Crystal record: Ti2VAu (P42/mmc)

The starting structure is a calculated one from the Open Quantum Materials Database.

r2SCAN: meta-GGA DFT (our DFT code), gave the structure
HSE06: hybrid DFT (our DFT code), relaxed for itself
PBEsol: plane-wave DFT (our DFT code), relaxed for itself

Computing times, on virtual CPUs of a shared AMD EPYC server
Method | k-points | One run
r2SCAN (our DFT code) | 8×8×8 | 52 s on 1 CPU
r2SCAN (VASP) | 8×8×8 | not given
PBEsol (our DFT code) | 8×8×8 | 36 s on 1 CPU
OFR2 (VASP) | 8×8×8 | not given
r2SCAN+SOC (our DFT code) | 8×8×8 | 56 s on 2 CPUs
HISS (our DFT code) | 7×7×7 | 38 s on 6 CPUs
HSE06 (our DFT code) | 7×7×7 | 42 s on 6 CPUs
PBEsol+DMFT (w2dynamics) | 8×8×8 | not given
One run is the wall time to compute the 8-atom cell from scratch, at fixed geometry with those k-points, plus any analysis of its bands, orbitals and charges, which differs between methods. DMFT's k-points and times are for primitive cells, which can have fewer atoms, and one run covers its bands and all the iterations of its loop.

HSE06 tends to make a metal's bands too wide and its moments too large, so a GGA is often nearer to measurement. The density of states is a broadened average over interpolated bands, and can be 20% or more from the value at the Fermi level itself.

The crystal is tetragonal (P42/mmc). Its primitive cell in JSON:
{"lattice_angstrom": [[5.0038, 0.0, 0.0], [0.0, 5.0038, 0.0], [0.0, 0.0, 4.9818]], "species": ["Ti", "Ti", "Ti", "Ti", "V", "V", "Au", "Au"], "fractional": [[0.2536, 0.0, 0.0], [0.7464, 0.0, 0.0], [0.0, 0.2536, 0.5], [0.0, 0.7464, 0.5], [0.5, 0.5, 0.25], [0.5, 0.5, 0.75], [0.0, 0.5, 0.0], [0.5, 0.0, 0.5]]}

At 0 K, r2SCAN finds no imaginary vibration at the zone centre, though the hybrid HISS in our DFT code finds it unstable, with imaginary vibration at the zone centre (down to 192i cm⁻¹).

Property | r2SCAN | HSE06 | PBEsol
Formation energy (eV/atom) | −0.289 | −0.233 | −0.309
Volume per atom (Å³) | 15.59 | 15.48 | 15.24
Bulk modulus (GPa) | n/a | n/a | 172
Density of states at E_F (states/eV per atom) | 0.76 | 0.56 | 0.79
Shear modulus (GPa) | n/a | n/a | 92
Debye temperature from elasticity (K) | n/a | n/a | 420

It has no band gap in r2SCAN, and the states at the Fermi level are mainly Ti d and V d. It has none in HISS or HSE06 either. Dynamical mean-field theory (PBEsol+DMFT in w2dynamics; U = 3.7 eV and J = 0.57 eV on Ti d; U = 4.9 eV and J = 0.64 eV on V d) describes the paramagnet at 600 K. Such results depend on U and J. The paramagnet is a Fermi liquid. It has a mass enhancement of 1.4 and no large unscreened d moment.